Crystal record: CaFeCoAs2 (I-4m2)

The starting structure is that of CaFe2As2 (I4/mmm), with 1/2 of the Fe replaced by Co in one ordered arrangement.

Structure relaxed by PBE in the program Quantum ESPRESSO. Relaxed separately: the machine-learned potential MACE-MPA-0.

Computing times, on virtual CPUs of a shared server
Method | k-points | One run
PBE (Quantum ESPRESSO) | 10×10×10 | 62 s on 6 CPUs
MACE-MPA-0 | n/a | under 1 s on 1 CPU
One run is the wall time to compute the 5-atom cell from scratch, at fixed geometry with those k-points, plus any analysis of its bands, orbitals and charges, which differs between methods.

The density of states is a broadened average over interpolated bands, and can be 20% or more from the value at the Fermi level itself. The properties listed below are for a state with no moment on Co or Fe.

The crystal is tetragonal, I-4m2 (No. 119), with a = 3.890 Å, c = 11.170 Å. Its sites are Ca 2b (0, 0, 1/2); Fe 2c (0, 1/2, 1/4); Co 2d (1/2, 0, 1/4); As 4e (0, 0, 0.1370).

Formation energy (eV/atom): PBE gives −0.536, MACE-MPA-0 gives −0.580
Volume per atom (Å³): PBE gives 16.90, MACE-MPA-0 gives 16.25
Bulk modulus (GPa): MACE-MPA-0 gives 79
Density of states at E_F (states/eV per atom): PBE gives 0.53

It has no band gap in PBE, and the states at the Fermi level are mainly Fe d and Co d.

At 0 K, MACE-MPA-0 finds no imaginary vibration in a supercell of 40 atoms.